Relaxed structures from a DFT study of Au on Zn's site in ZnO (P63mc)

They can include metastable forms and reference structures, such as a clean host or a free molecule. Learned potentials proposed many of the starting structures, and made any amorphous part.

A periodic cell (AuO70Zn69, atomic moments summing to 0.9 μB), relaxed in r2SCAN:
140
Lattice="9.7064 5.604 -5.2116 3.2355 11.208 5.2116 11.3242 -2.802 5.2116" pbc="T T T"
O 8.087 4.684 -3.245
O 11.335 4.666 -3.227
O 9.87 7.565 -2.914
Zn 6.468 3.739 -2.61
Zn 9.712 3.745 -2.608
Zn 8.101 6.545 -2.564
Zn 11.467 6.493 -2.538
O 1.662 0.898 -0.637
O 6.482 3.747 -0.636
O 9.71 3.739 -0.632
O 12.937 3.726 -0.63
O 16.145 3.729 -0.644
O 8.103 6.546 -0.61
O 11.368 6.525 -0.568
O 14.572 6.539 -0.633
O 12.95 9.344 -0.626
O 9.717 9.383 -0.569
O 11.332 12.151 -0.634
Zn 3.216 1.869 -0.002
Zn 6.474 1.877 -0.008
Zn 9.713 1.869 0.002
Zn 12.94 1.862 0.007
Zn 4.858 4.672 -0.005
Zn 8.1 4.671 0.007
Zn 11.328 4.654 0.022
Zn 14.541 4.676 -0.004
Zn 17.752 4.671 -0.026
Zn 6.477 7.48 0.007
Zn 9.741 7.492 -0.022
Zn 12.977 7.488 0.023
Zn 16.187 7.481 -0.016
Zn 8.077 10.284 0.022
Zn 11.355 10.295 0.023
Zn 14.57 10.279 -0.01
Zn 12.955 13.079 -0.016
Au 20.601 4.417 0.362
O 4.845 -0.936 1.97
O 3.291 1.88 1.979
O 6.494 1.878 1.969
O 9.721 1.86 1.971
O 12.94 1.859 1.979
O 16.179 1.869 1.965
O 1.656 4.711 1.978
O 4.866 4.678 1.971
O 8.101 4.674 1.978
O 11.327 4.654 1.993
O 14.563 4.662 1.972
O 17.808 4.662 1.966
O 6.481 7.481 1.977
O 9.718 7.478 1.962
O 12.955 7.471 1.996
O 16.191 7.465 1.963
O 19.416 7.483 1.985
O 8.077 10.284 1.992
O 11.329 10.286 1.995
O 14.559 10.274 1.971
O 17.788 10.277 1.963
O 9.7 13.082 1.972
O 12.942 13.09 1.962
O 16.178 13.067 1.963
Zn 4.896 0.927 2.598
Zn 8.106 0.928 2.586
Zn 11.329 0.904 2.632
Zn 14.562 0.935 2.607
Zn 3.25 3.743 2.604
Zn 6.48 3.743 2.591
Zn 9.706 3.72 2.612
Zn 12.947 3.723 2.612
Zn 16.179 3.731 2.601
Zn 4.864 6.543 2.591
Zn 8.105 6.547 2.589
Zn 11.323 6.529 2.591
Zn 14.577 6.529 2.595
Zn 17.807 6.537 2.604
Zn 6.457 9.348 2.612
Zn 9.699 9.342 2.591
Zn 12.944 9.341 2.607
Zn 16.18 9.334 2.589
Zn 19.399 9.358 2.605
Zn 14.556 12.147 2.588
Zn 17.79 12.137 2.601
Zn 8.08 12.153 2.612
Zn 11.324 12.161 2.595
Zn 16.187 14.923 2.605
Zn 21.063 6.681 2.672
O 9.497 -1.99 4.31
O 8.086 0.927 4.568
O 14.569 0.939 4.584
O 11.315 0.99 4.575
O 6.473 3.739 4.571
O 9.695 3.736 4.585
O 12.952 3.735 4.588
O 16.192 3.738 4.576
O 4.857 6.537 4.571
O 8.089 6.538 4.567
O 11.307 6.522 4.565
O 14.578 6.531 4.566
O 17.8 6.538 4.58
O 3.228 9.34 4.567
O 6.464 9.329 4.585
O 9.684 9.333 4.565
O 12.932 9.334 4.586
O 16.184 9.336 4.563
O 19.403 9.34 4.581
O 14.56 12.149 4.562
O 17.786 12.136 4.577
O 21.009 12.116 4.567
O 8.093 12.15 4.588
O 11.328 12.161 4.566
Zn 12.933 1.849 5.21
Zn 9.704 1.863 5.208
Zn 8.088 4.677 5.196
Zn 11.321 4.656 5.202
Zn 14.569 4.668 5.203
Zn 12.939 7.438 5.154
Zn 6.476 7.467 5.196
Zn 9.703 7.47 5.201
Zn 16.181 7.477 5.213
Zn 4.847 10.273 5.209
Zn 8.075 10.277 5.201
Zn 11.294 10.288 5.155
Zn 14.568 10.279 5.164
Zn 17.79 10.275 5.219
Zn 21.028 10.253 5.207
Zn 22.628 13.036 5.187
Zn 19.404 13.069 5.195
O 12.935 7.426 7.123
O 11.281 10.291 7.123
O 14.564 10.277 7.138
O 11.318 4.664 7.181
O 14.579 4.685 7.179
O 9.699 7.468 7.179
O 16.177 7.488 7.182
O 17.785 10.276 7.191
Zn 12.925 9.33 7.595
Zn 12.957 3.775 7.809
Zn 11.318 6.535 7.798
Zn 14.562 6.555 7.798
Zn 9.701 9.336 7.798
Zn 16.154 9.358 7.843

A periodic cell (AuO36Zn35, charge +1), relaxed in r2SCAN:
72
Lattice="9.7064 0 0 4.8532 8.406 0 0 0 10.4233" pbc="T T T"
Zn 3.316 1.816 0.032
Zn 11.315 4.763 0.026
Zn 7.898 4.729 0.069
Zn 6.428 7.282 0.07
O 9.789 1.915 1.942
O 3.258 1.848 1.986
O 6.502 1.863 1.962
O 4.817 4.65 1.959
O 8.054 4.671 2.012
O 11.316 4.698 1.98
O 6.454 7.443 2.014
O 9.703 7.47 1.962
O 12.953 7.502 1.963
Zn 1.641 0.909 2.614
Zn 4.89 0.921 2.612
Zn 8.155 0.973 2.55
Zn 3.205 3.719 2.615
Zn 6.43 3.722 2.614
Zn 9.696 3.766 2.612
Zn 4.82 6.51 2.614
Zn 8.099 6.544 2.626
Zn 11.332 6.574 2.61
O 8.127 0.956 4.541
O 1.626 0.923 4.586
O 4.874 0.935 4.582
O 3.216 3.727 4.583
O 6.451 3.736 4.577
O 9.698 3.746 4.583
O 4.844 6.522 4.577
O 8.103 6.546 4.587
O 11.336 6.554 4.581
Zn 3.254 1.861 5.2
Zn 6.497 1.872 5.191
Zn 9.734 1.883 5.198
Zn 4.836 4.661 5.211
Zn 8.062 4.679 5.186
Zn 11.322 4.688 5.2
Zn 6.465 7.447 5.188
Zn 9.716 7.477 5.218
Zn 12.958 7.493 5.189
O 3.228 1.836 7.186
O 6.476 1.862 7.165
O 9.726 1.879 7.205
O 4.807 4.641 7.185
O 8.03 4.669 7.16
O 11.294 4.674 7.185
O 6.441 7.418 7.162
O 9.692 7.461 7.195
O 12.938 7.476 7.164
Zn 1.636 0.857 7.746
Zn 4.866 0.924 7.803
Zn 8.082 0.928 7.776
Zn 3.193 3.707 7.787
Zn 6.431 3.724 7.805
Zn 9.649 3.789 7.751
Zn 4.823 6.505 7.804
Zn 8.07 6.525 7.809
Zn 11.323 6.547 7.8
O 8.138 0.961 9.734
O 1.783 0.665 9.783
O 4.914 0.932 9.785
O 3.122 3.67 9.777
O 6.39 3.722 9.784
O 9.55 4.01 9.783
O 4.804 6.476 9.784
O 8.089 6.538 9.783
O 11.353 6.589 9.78
Au 10.172 2.143 10.096
Zn 6.538 1.866 10.415
Zn 4.75 4.612 10.415
Zn 9.702 7.469 10.414
Zn 12.971 7.527 10.416

A periodic cell (AuO70Zn69, charge +1), relaxed in r2SCAN:
140
Lattice="9.7064 5.604 -5.2116 3.2355 11.208 5.2116 11.3242 -2.802 5.2116" pbc="T T T"
O 8.096 4.685 -3.253
O 9.767 7.505 -3.268
O 11.324 4.638 -3.191
Zn 8.131 6.565 -2.676
Zn 9.682 3.723 -2.588
Zn 6.478 3.753 -2.618
Zn 11.335 6.515 -2.603
O 8.101 6.547 -0.691
O 6.456 3.74 -0.642
O 9.696 3.748 -0.618
O 12.954 3.735 -0.607
O 16.206 3.745 -0.633
O 11.315 6.532 -0.633
O 14.536 6.532 -0.627
O 9.696 9.336 -0.635
O 12.925 9.335 -0.635
O 11.306 12.129 -0.63
Zn 3.306 1.839 0.026
Zn 6.487 1.875 -0.005
Zn 9.692 1.881 -0.012
Zn 12.951 1.871 0.012
Zn 4.84 4.664 -0.012
Zn 8.071 4.69 -0.021
Zn 11.327 4.668 0.004
Zn 14.583 4.667 0
Zn 17.837 4.675 -0.021
Zn 6.479 7.452 -0.017
Zn 9.703 7.471 0.003
Zn 12.926 7.475 0.004
Zn 16.129 7.486 0.011
Zn 8.087 10.279 0.004
Zn 11.312 10.266 0.005
Zn 14.537 10.266 0.007
Zn 12.928 13.03 0.01
O 4.853 -0.941 1.976
O 3.235 1.857 1.979
O 6.456 1.871 1.97
O 9.668 1.886 1.967
O 12.936 1.871 1.998
O 16.172 1.868 1.977
O 1.605 4.678 1.976
O 4.832 4.659 1.96
O 8.066 4.676 1.954
O 11.315 4.668 1.982
O 14.571 4.668 1.976
O 17.81 4.673 1.957
O 6.463 7.451 1.957
O 9.697 7.467 1.973
O 12.933 7.473 1.981
O 16.169 7.481 1.987
O 19.384 7.491 2.018
O 8.081 10.269 1.981
O 11.319 10.269 1.98
O 14.552 10.273 1.989
O 17.78 10.28 1.992
O 9.709 13.09 1.975
O 12.942 13.069 1.987
O 16.172 13.066 1.992
Zn 4.859 0.922 2.61
Zn 8.063 0.935 2.606
Zn 14.562 0.938 2.602
Zn 11.287 0.992 2.558
Zn 3.221 3.731 2.603
Zn 6.455 3.739 2.596
Zn 16.195 3.738 2.595
Zn 9.68 3.754 2.6
Zn 12.946 3.753 2.598
Zn 4.846 6.526 2.596
Zn 8.079 6.534 2.602
Zn 11.316 6.539 2.607
Zn 14.552 6.538 2.6
Zn 17.771 6.527 2.624
Zn 21.015 6.559 2.608
Zn 6.472 9.311 2.603
Zn 9.702 9.334 2.607
Zn 12.935 9.338 2.616
Zn 16.168 9.346 2.628
Zn 19.406 9.367 2.627
Zn 8.106 12.138 2.598
Zn 11.317 12.138 2.6
Zn 14.557 12.137 2.628
Zn 17.795 12.146 2.621
Zn 16.196 14.928 2.629
O 9.726 -1.857 4.534
O 8.035 0.941 4.583
O 14.515 0.909 4.588
O 11.165 1.205 4.587
O 6.45 3.742 4.577
O 16.174 3.724 4.571
O 9.664 3.8 4.576
O 12.939 3.765 4.575
O 4.848 6.523 4.577
O 8.094 6.541 4.575
O 11.329 6.548 4.583
O 14.559 6.538 4.575
O 17.798 6.526 4.592
O 3.215 9.294 4.583
O 6.506 9.275 4.579
O 9.717 9.338 4.583
O 12.96 9.35 4.601
O 16.18 9.34 4.614
O 19.416 9.353 4.602
O 5.013 11.872 4.589
O 8.116 12.125 4.576
O 11.325 12.143 4.575
O 14.561 12.146 4.613
O 17.804 12.148 4.601
O 21.049 12.166 4.578
Au 11.768 -0.671 4.904
Zn 12.948 1.939 5.234
Zn 8.044 4.7 5.225
Zn 11.306 4.683 5.206
Zn 14.573 4.679 5.206
Zn 6.475 7.423 5.226
Zn 9.706 7.472 5.207
Zn 12.948 7.472 5.203
Zn 16.18 7.455 5.202
Zn 8.092 10.254 5.207
Zn 11.327 10.28 5.201
Zn 14.568 10.28 5.223
Zn 17.802 10.282 5.224
Zn 21.036 10.298 5.21
Zn 19.427 13.087 5.209
Zn 22.672 13.108 5.193
Zn 9.52 1.986 5.284
Zn 4.862 10.055 5.286
O 11.315 4.677 7.185
O 14.553 4.657 7.18
O 16.171 7.433 7.18
O 9.701 7.472 7.187
O 12.947 7.471 7.181
O 11.325 10.281 7.18
O 14.579 10.287 7.235
O 17.794 10.272 7.21
Zn 12.931 3.749 7.82
Zn 11.321 6.546 7.809
Zn 14.547 6.516 7.819
Zn 9.711 9.338 7.808
Zn 12.929 9.333 7.792
Zn 16.211 9.28 7.77

A periodic cell (AuO70Zn69, charge -1), relaxed in r2SCAN:
140
Lattice="9.7064 5.604 -5.2116 3.2355 11.208 5.2116 11.3242 -2.802 5.2116" pbc="T T T"
O 11.336 4.634 -3.198
O 8.085 4.656 -3.238
O 9.713 7.475 -3.054
Zn 8.102 6.545 -2.65
Zn 6.473 3.739 -2.608
Zn 9.692 3.736 -2.598
Zn 11.318 6.533 -2.633
O 6.505 3.736 -0.628
O 9.721 3.734 -0.625
O 12.953 3.729 -0.619
O 16.171 3.745 -0.633
O 8.075 6.53 -0.629
O 11.338 6.518 -0.622
O 14.55 6.531 -0.637
O 12.932 9.334 -0.645
O 9.696 9.362 -0.626
O 11.312 12.138 -0.637
Zn 9.708 7.474 -0.068
Zn 3.306 1.894 0.01
Zn 6.511 1.873 -0.002
Zn 9.723 1.866 -0.021
Zn 12.958 1.863 -0.001
Zn 4.914 4.703 0.001
Zn 8.115 4.683 -0.003
Zn 11.337 4.666 0.004
Zn 14.571 4.667 0.003
Zn 17.842 4.662 -0.012
Zn 6.495 7.487 -0.003
Zn 12.933 7.464 -0.022
Zn 16.148 7.472 -0.008
Zn 8.093 10.286 0.004
Zn 11.312 10.269 -0.025
Zn 14.544 10.266 -0.026
Zn 12.926 13.053 -0.01
O 9.696 1.871 1.946
O 9.711 7.474 1.937
O 4.864 -0.946 1.969
O 3.261 1.86 1.984
O 6.482 1.868 1.976
O 12.952 1.869 1.968
O 16.181 1.869 1.974
O 1.627 4.697 1.983
O 4.863 4.675 1.981
O 8.093 4.672 1.975
O 11.323 4.659 1.984
O 14.56 4.668 1.978
O 17.782 4.671 1.973
O 6.473 7.476 1.976
O 12.942 7.465 1.959
O 16.176 7.47 1.969
O 19.388 7.5 2.014
O 8.079 10.278 1.983
O 11.318 10.276 1.956
O 14.557 10.272 1.956
O 17.792 10.288 1.975
O 9.704 13.076 1.978
O 12.939 13.074 1.968
O 16.189 13.066 1.976
Zn 4.87 0.919 2.597
Zn 8.101 0.924 2.602
Zn 11.319 0.925 2.56
Zn 14.562 0.935 2.613
Zn 3.231 3.732 2.582
Zn 6.481 3.735 2.596
Zn 9.704 3.723 2.611
Zn 12.944 3.732 2.61
Zn 16.181 3.734 2.603
Zn 4.856 6.546 2.595
Zn 8.099 6.545 2.581
Zn 11.317 6.536 2.586
Zn 14.556 6.535 2.594
Zn 17.79 6.522 2.614
Zn 21.027 6.535 2.572
Zn 6.46 9.345 2.61
Zn 9.702 9.334 2.586
Zn 12.93 9.333 2.566
Zn 16.18 9.338 2.579
Zn 19.413 9.366 2.621
Zn 8.085 12.146 2.61
Zn 11.32 12.139 2.592
Zn 14.561 12.144 2.578
Zn 17.812 12.151 2.612
Zn 16.201 14.931 2.62
O 9.621 -1.919 4.513
O 11.229 1.333 4.52
O 12.932 9.334 4.535
O 5.135 11.87 4.522
O 8.05 0.94 4.576
O 14.641 0.98 4.583
O 6.464 3.739 4.579
O 9.669 3.8 4.581
O 12.971 3.792 4.583
O 16.195 3.763 4.583
O 4.851 6.531 4.578
O 8.099 6.549 4.561
O 11.325 6.543 4.563
O 17.802 6.549 4.587
O 14.57 6.561 4.564
O 3.222 9.305 4.575
O 6.507 9.282 4.58
O 9.711 9.339 4.563
O 16.196 9.349 4.552
O 19.412 9.352 4.593
O 8.146 12.14 4.584
O 11.347 12.139 4.563
O 21.035 12.131 4.578
O 14.577 12.153 4.552
O 17.815 12.153 4.583
Au 11.935 -0.57 4.817
Zn 14.555 10.271 5.129
Zn 13.004 1.921 5.219
Zn 8.062 4.703 5.213
Zn 11.319 4.671 5.199
Zn 14.586 4.704 5.21
Zn 6.482 7.439 5.212
Zn 9.714 7.477 5.2
Zn 12.943 7.476 5.19
Zn 16.186 7.487 5.192
Zn 8.088 10.27 5.199
Zn 11.329 10.273 5.191
Zn 17.799 10.289 5.211
Zn 21.033 10.284 5.215
Zn 19.443 13.093 5.21
Zn 22.664 13.119 5.2
Zn 9.576 1.947 5.269
Zn 4.855 10.128 5.27
O 14.549 10.269 7.082
O 11.318 4.685 7.18
O 14.565 4.68 7.188
O 9.714 7.477 7.177
O 12.948 7.467 7.154
O 16.176 7.463 7.159
O 11.324 10.281 7.154
O 17.8 10.281 7.181
Zn 12.936 3.758 7.809
Zn 11.338 6.556 7.819
Zn 14.557 6.554 7.813
Zn 9.73 9.342 7.819
Zn 12.957 9.347 7.811
Zn 16.165 9.34 7.772

A periodic cell (AuO70Zn69, atomic moments summing to 0.9 μB), relaxed in r2SCAN:
140
Lattice="9.7064 5.604 -5.2116 3.2355 11.208 5.2116 11.3242 -2.802 5.2116" pbc="T T T"
O 11.33 4.635 -3.197
O 8.091 4.676 -3.246
O 9.74 7.493 -3.174
Zn 8.115 6.559 -2.658
Zn 6.477 3.748 -2.614
Zn 9.685 3.732 -2.594
Zn 11.328 6.519 -2.614
O 8.09 6.54 -0.66
O 6.476 3.74 -0.635
O 9.709 3.742 -0.623
O 12.954 3.733 -0.613
O 16.193 3.747 -0.634
O 11.323 6.528 -0.628
O 14.541 6.532 -0.636
O 9.696 9.349 -0.627
O 12.926 9.336 -0.646
O 11.308 12.135 -0.637
Zn 3.3 1.856 0.013
Zn 6.497 1.875 -0.006
Zn 9.711 1.875 -0.017
Zn 12.955 1.868 0.007
Zn 4.866 4.676 -0.007
Zn 8.093 4.685 -0.011
Zn 11.332 4.669 0.004
Zn 14.579 4.668 -0.001
Zn 17.84 4.669 -0.015
Zn 6.485 7.468 -0.009
Zn 9.705 7.475 -0.02
Zn 12.928 7.473 -0.013
Zn 16.137 7.478 0
Zn 8.089 10.284 0.005
Zn 11.312 10.271 -0.012
Zn 14.539 10.264 -0.015
Zn 12.926 13.04 0
O 4.858 -0.943 1.972
O 3.244 1.857 1.977
O 6.467 1.87 1.971
O 9.682 1.879 1.955
O 12.946 1.873 1.985
O 16.177 1.871 1.976
O 1.611 4.685 1.977
O 4.846 4.666 1.968
O 8.079 4.673 1.964
O 11.321 4.666 1.982
O 14.567 4.672 1.975
O 17.795 4.674 1.965
O 6.469 7.462 1.966
O 9.705 7.472 1.962
O 12.937 7.474 1.966
O 16.171 7.478 1.977
O 19.385 7.497 2.013
O 8.082 10.274 1.982
O 11.32 10.274 1.967
O 14.556 10.276 1.968
O 17.787 10.286 1.982
O 9.709 13.086 1.974
O 12.94 13.073 1.977
O 16.181 13.067 1.982
Zn 4.861 0.921 2.599
Zn 8.079 0.932 2.602
Zn 14.566 0.937 2.605
Zn 11.303 0.964 2.558
Zn 3.224 3.731 2.586
Zn 6.468 3.738 2.593
Zn 9.695 3.74 2.602
Zn 12.948 3.748 2.604
Zn 16.187 3.738 2.599
Zn 4.851 6.535 2.594
Zn 8.089 6.538 2.592
Zn 11.319 6.539 2.6
Zn 14.551 6.54 2.595
Zn 17.778 6.529 2.618
Zn 21.016 6.553 2.599
Zn 6.468 9.327 2.604
Zn 9.705 9.336 2.6
Zn 12.937 9.34 2.593
Zn 16.175 9.346 2.601
Zn 19.408 9.369 2.624
Zn 8.101 12.142 2.603
Zn 11.319 12.139 2.597
Zn 14.56 12.143 2.601
Zn 17.802 12.149 2.618
Zn 16.199 14.929 2.625
O 9.688 -1.876 4.526
O 5.073 11.868 4.55
O 8.042 0.941 4.578
O 14.562 0.934 4.587
O 11.195 1.257 4.552
O 6.458 3.739 4.576
O 16.183 3.737 4.578
O 9.669 3.8 4.575
O 12.951 3.775 4.579
O 4.849 6.527 4.576
O 8.099 6.542 4.568
O 11.328 6.547 4.575
O 14.565 6.547 4.568
O 17.801 6.536 4.588
O 3.218 9.299 4.578
O 6.509 9.273 4.577
O 9.716 9.339 4.575
O 12.95 9.345 4.571
O 16.19 9.345 4.581
O 19.416 9.354 4.597
O 8.131 12.131 4.578
O 11.337 12.143 4.57
O 14.571 12.15 4.581
O 17.811 12.153 4.593
O 21.047 12.155 4.577
Au 11.817 -0.66 4.903
Zn 12.965 1.928 5.225
Zn 8.055 4.699 5.218
Zn 11.312 4.678 5.203
Zn 14.577 4.688 5.206
Zn 6.481 7.426 5.217
Zn 9.709 7.474 5.204
Zn 12.948 7.475 5.196
Zn 16.184 7.472 5.192
Zn 8.089 10.26 5.202
Zn 11.329 10.278 5.196
Zn 14.566 10.278 5.18
Zn 17.801 10.287 5.218
Zn 21.035 10.297 5.21
Zn 19.436 13.093 5.209
Zn 22.672 13.119 5.196
Zn 9.547 1.968 5.273
Zn 4.862 10.085 5.275
O 11.316 4.683 7.184
O 14.557 4.666 7.182
O 16.174 7.442 7.164
O 9.706 7.475 7.183
O 12.95 7.472 7.168
O 11.328 10.282 7.168
O 14.577 10.283 7.164
O 17.8 10.276 7.195
Zn 12.931 3.752 7.811
Zn 14.553 6.531 7.815
Zn 11.33 6.555 7.812
Zn 9.721 9.342 7.812
Zn 12.948 9.344 7.797
Zn 16.196 9.301 7.77

A periodic cell (AuO36Zn35, atomic moments summing to 0.9 μB), relaxed in r2SCAN:
72
Lattice="9.7064 0 0 4.8532 8.406 0 0 0 10.4233" pbc="T T T"
Au 10.124 1.607 0.349
O 3.189 1.868 1.962
O 6.398 1.89 1.96
O 4.826 4.679 1.97
O 8.022 4.712 1.963
O 11.297 4.681 1.971
O 6.443 7.501 1.965
O 9.69 7.474 1.968
O 12.911 7.477 1.973
O 9.522 1.967 2.262
Zn 4.808 0.93 2.593
Zn 1.572 0.953 2.636
Zn 3.208 3.746 2.583
Zn 6.44 3.742 2.614
Zn 9.647 3.878 2.648
Zn 4.825 6.546 2.584
Zn 11.303 6.538 2.614
Zn 8.064 6.567 2.593
Zn 7.93 0.899 2.654
O 1.603 0.944 4.591
O 4.846 0.937 4.564
O 8.032 0.925 4.618
O 6.454 3.745 4.589
O 3.214 3.758 4.556
O 9.685 3.79 4.613
O 4.825 6.548 4.558
O 8.082 6.546 4.564
O 11.311 6.546 4.585
Zn 9.655 1.899 5.141
Zn 3.241 1.895 5.168
Zn 6.438 1.887 5.248
Zn 4.83 4.686 5.199
Zn 8.057 4.694 5.245
Zn 11.315 4.686 5.236
Zn 6.452 7.457 5.168
Zn 9.694 7.481 5.21
Zn 12.925 7.471 5.239
O 3.282 1.883 7.132
O 9.702 1.867 7.121
O 6.479 7.421 7.133
O 6.483 1.864 7.212
O 4.853 4.667 7.175
O 8.091 4.658 7.207
O 11.327 4.662 7.2
O 9.71 7.467 7.185
O 12.947 7.468 7.205
Zn 1.633 0.922 7.591
Zn 4.863 0.925 7.823
Zn 8.122 0.941 7.837
Zn 3.24 3.73 7.812
Zn 6.465 3.735 7.821
Zn 9.709 3.701 7.838
Zn 4.86 6.53 7.811
Zn 8.098 6.527 7.824
Zn 11.327 6.53 7.829
O 1.822 0.817 9.521
O 4.88 0.935 9.799
O 8.061 0.904 9.783
O 3.244 3.739 9.789
O 6.465 3.74 9.794
O 9.717 3.783 9.775
O 4.856 6.533 9.788
O 8.104 6.521 9.796
O 11.334 6.536 9.799
Zn 3.272 1.881 10.396
Zn 6.511 1.877 10.409
Zn 8.105 4.637 10.407
Zn 4.857 4.671 10.418
Zn 11.318 4.665 10.41
Zn 6.482 7.432 10.398
Zn 9.716 7.466 10.41
Zn 12.946 7.475 10.416

A periodic cell (AuO36Zn35, charge +1), relaxed in HSE06:
72
Lattice="9.7064 0 0 4.8532 8.406 0 0 0 10.4233" pbc="T T T"
Zn 3.181 1.859 0.001
Zn 11.289 4.625 0
Zn 8.039 4.689 0.004
Zn 6.463 7.415 0.005
Au 9.305 1.633 0.325
O 6.583 1.88 1.926
O 13.01 7.557 1.925
O 3.329 1.891 1.966
O 4.88 4.682 1.966
O 8.121 4.695 1.978
O 11.394 4.734 1.966
O 6.512 7.482 1.979
O 9.745 7.491 1.97
O 9.94 1.999 2.153
Zn 4.934 0.951 2.581
Zn 3.266 3.75 2.616
Zn 6.501 3.761 2.587
Zn 4.892 6.547 2.587
Zn 8.128 6.557 2.62
Zn 11.382 6.594 2.582
Zn 1.807 0.897 2.666
Zn 8.143 0.962 2.689
Zn 9.773 3.912 2.665
O 1.669 0.929 4.611
O 4.876 0.947 4.553
O 8.128 0.954 4.615
O 3.248 3.741 4.592
O 6.494 3.756 4.557
O 9.73 3.78 4.611
O 4.884 6.545 4.558
O 8.109 6.548 4.591
O 11.348 6.549 4.554
Zn 3.275 1.881 5.243
Zn 6.469 1.902 5.181
Zn 9.78 1.909 5.188
Zn 4.872 4.679 5.197
Zn 8.099 4.686 5.234
Zn 11.356 4.694 5.243
Zn 6.491 7.47 5.235
Zn 9.732 7.485 5.195
Zn 12.971 7.45 5.18
O 6.424 1.879 7.146
O 12.93 7.422 7.145
O 3.205 1.851 7.22
O 9.712 1.868 7.158
O 11.296 4.648 7.22
O 4.839 4.659 7.175
O 8.086 4.659 7.21
O 6.462 7.471 7.21
O 9.704 7.468 7.173
Zn 8.069 0.92 7.569
Zn 1.579 0.929 7.845
Zn 4.834 0.921 7.8
Zn 3.227 3.728 7.812
Zn 6.457 3.736 7.8
Zn 9.685 3.7 7.845
Zn 4.848 6.521 7.799
Zn 8.089 6.535 7.801
Zn 11.306 6.523 7.799
O 7.974 0.866 9.529
O 4.807 0.923 9.788
O 3.2 3.714 9.792
O 6.443 3.733 9.784
O 9.631 3.696 9.849
O 4.838 6.513 9.784
O 8.084 6.534 9.784
O 11.293 6.5 9.787
O 1.544 0.888 9.851
Zn 6.399 1.877 10.362
Zn 4.816 4.647 10.416
Zn 12.914 7.401 10.362
Zn 9.693 7.462 10.42

A periodic cell (AuO36Zn35, net moment 1 μB), relaxed in HSE06:
72
Lattice="9.7064 0 0 4.8532 8.406 0 0 0 10.4233" pbc="T T T"
Au 9.328 1.634 0.319
O 3.299 1.888 1.969
O 6.532 1.87 1.953
O 4.879 4.681 1.971
O 8.113 4.686 1.978
O 11.376 4.71 1.969
O 6.5 7.48 1.979
O 9.728 7.481 1.967
O 12.976 7.515 1.955
O 9.872 1.958 2.265
Zn 4.901 0.94 2.584
Zn 3.261 3.747 2.607
Zn 6.497 3.748 2.586
Zn 4.88 6.549 2.587
Zn 8.112 6.547 2.609
Zn 11.355 6.57 2.584
Zn 1.764 0.902 2.663
Zn 8.122 0.948 2.669
Zn 9.756 3.871 2.659
O 1.672 0.925 4.625
O 4.87 0.937 4.558
O 8.111 0.945 4.616
O 3.254 3.744 4.584
O 6.489 3.754 4.56
O 9.728 3.784 4.621
O 4.88 6.542 4.561
O 8.107 6.547 4.583
O 11.337 6.549 4.559
Zn 3.275 1.883 5.234
Zn 6.467 1.894 5.175
Zn 9.763 1.9 5.166
Zn 4.874 4.68 5.204
Zn 8.096 4.686 5.228
Zn 11.358 4.694 5.233
Zn 6.49 7.467 5.23
Zn 9.725 7.481 5.206
Zn 12.964 7.454 5.175
O 6.43 1.884 7.138
O 9.714 1.871 7.143
O 12.937 7.425 7.138
O 3.227 1.867 7.2
O 4.851 4.666 7.179
O 8.083 4.667 7.194
O 11.322 4.661 7.198
O 6.467 7.468 7.197
O 9.706 7.469 7.182
Zn 8.077 0.925 7.601
Zn 1.593 0.94 7.835
Zn 4.844 0.928 7.815
Zn 3.236 3.734 7.819
Zn 6.467 3.733 7.808
Zn 9.701 3.711 7.836
Zn 4.851 6.532 7.808
Zn 8.087 6.534 7.82
Zn 11.317 6.528 7.815
O 7.906 0.825 9.534
O 1.639 0.89 9.789
O 4.824 0.927 9.792
O 3.235 3.734 9.796
O 6.46 3.732 9.788
O 9.682 3.784 9.785
O 4.846 6.527 9.788
O 8.081 6.534 9.793
O 11.305 6.516 9.791
Zn 3.195 1.867 10.413
Zn 6.423 1.871 10.384
Zn 11.303 4.635 10.411
Zn 4.846 4.663 10.417
Zn 8.083 4.67 10.415
Zn 12.922 7.424 10.386
Zn 6.468 7.462 10.418
Zn 9.696 7.463 10.407

A periodic cell (AuO36Zn35, charge -1), relaxed in HSE06:
72
Lattice="9.7064 0 0 4.8532 8.406 0 0 0 10.4233" pbc="T T T"
Zn 3.248 1.863 0.001
Zn 4.845 4.667 0.001
Zn 6.473 7.45 0.005
Au 10.204 1.579 0.426
O 3.256 1.857 2.003
O 6.434 1.875 1.974
O 4.839 4.668 1.98
O 8.055 4.683 1.976
O 11.323 4.67 1.984
O 6.481 7.443 2.005
O 9.713 7.457 1.971
O 12.933 7.459 1.983
O 9.58 1.933 2.357
Zn 1.634 0.913 2.642
Zn 4.853 0.909 2.6
Zn 7.981 0.892 2.639
Zn 3.224 3.728 2.593
Zn 6.458 3.732 2.601
Zn 9.681 3.837 2.64
Zn 4.843 6.534 2.594
Zn 8.1 6.532 2.602
Zn 11.325 6.527 2.602
O 1.626 0.924 4.61
O 4.855 0.914 4.576
O 8.037 0.908 4.619
O 3.232 3.744 4.571
O 6.459 3.736 4.582
O 9.698 3.786 4.62
O 4.839 6.528 4.571
O 8.1 6.535 4.577
O 11.319 6.535 4.581
Zn 9.672 1.884 5.116
Zn 3.254 1.877 5.177
Zn 6.449 1.873 5.232
Zn 4.846 4.669 5.218
Zn 8.068 4.678 5.233
Zn 11.33 4.676 5.23
Zn 6.468 7.444 5.175
Zn 9.71 7.464 5.232
Zn 12.936 7.457 5.23
O 3.263 1.878 7.136
O 9.678 1.872 7.1
O 6.465 7.422 7.134
O 6.446 1.871 7.188
O 4.843 4.663 7.189
O 8.062 4.667 7.189
O 11.329 4.665 7.188
O 9.701 7.461 7.205
O 12.937 7.45 7.188
Zn 1.596 0.93 7.62
Zn 4.842 0.928 7.844
Zn 8.094 0.94 7.825
Zn 3.225 3.721 7.822
Zn 6.46 3.728 7.832
Zn 9.692 3.706 7.828
Zn 4.849 6.534 7.822
Zn 8.076 6.527 7.844
Zn 11.324 6.524 7.852
O 1.843 0.789 9.519
O 7.969 0.869 9.727
O 9.697 3.868 9.729
O 4.854 0.927 9.812
O 3.242 3.727 9.796
O 6.451 3.738 9.804
O 4.856 6.523 9.796
O 8.088 6.529 9.81
O 11.341 6.522 9.816
Zn 6.501 1.86 10.407
Zn 8.101 4.637 10.408
Zn 11.3 4.637 10.41
Zn 9.719 7.456 10.401
Zn 12.953 7.502 10.409
